Orthorhombic Zr2NbNi2 from first principles

Zr2NbNi2 was derived from Zr2NbCo2 (Immm) by replacing Co by Ni.

Structure relaxed by PBEsol in our DFT code. Relaxed separately: the hybrid HSE06 (our DFT code) and the machine-learned potential PET-OMat-S.

Computing times, on virtual CPUs of a shared AMD EPYC server
Method | k-points | One run
PBEsol (our DFT code) | 12×12×12 | 78 s on 1 CPU
HSE06 (our DFT code) | 10×10×10 | 57 s on 8 CPUs
PET-OMat-S | n/a | under 1 s on 1 CPU
One run is the wall time to compute the 5-atom cell from scratch, at fixed geometry with those k-points, plus any analysis of its bands, orbitals and charges, which differs between methods.

The properties listed below are for a state with no moment on Ni. HSE06 tends to make a metal's bands too wide and its moments too large, so a GGA is often nearer to measurement. The density of states is a broadened average over interpolated bands, and can be 20% or more from the value at the Fermi level itself.

data_Zr2NbNi2
_symmetry_space_group_name_H-M 'Immm'
_symmetry_Int_Tables_number 71
_cell_length_a 3.935
_cell_length_b 5.132
_cell_length_c 8.316
_cell_angle_alpha 90
_cell_angle_beta 90
_cell_angle_gamma 90
loop_
_atom_site_label
_atom_site_fract_x
_atom_site_fract_y
_atom_site_fract_z
Ni1 0 0.2741 0
Zr1 0 0 0.2997
Nb1 0.5 0 0

At 0 K, PBEsol finds no imaginary vibration at the zone centre.

Property | Method and value
Formation energy (eV/atom) | PBEsol gives −0.238, HSE06 gives −0.168, PET-OMat-S gives −0.241
Volume per atom (Å³) | PBEsol gives 16.79, HSE06 gives 17.15, PET-OMat-S gives 17.45
Bulk modulus (GPa) | PBEsol gives 154, PET-OMat-S gives 135
Density of states at E_F (states/eV per atom) | PBEsol gives 1.18, HSE06 gives 0.86
Shear modulus (GPa) | PBEsol gives 27, PET-OMat-S gives 25
Debye temperature from elasticity (K) | PBEsol gives 247, PET-OMat-S gives 239

It has no band gap in PBEsol, and the states at the Fermi level are mainly Zr d and Ni d. It has none in HSE06 either. Local-orbital vdW-DF2 in the program SIESTA has no result, as it relaxes the crystal to another structure. r2SCAN in our DFT code has no result, as its relaxation didn't settle in 14 steps.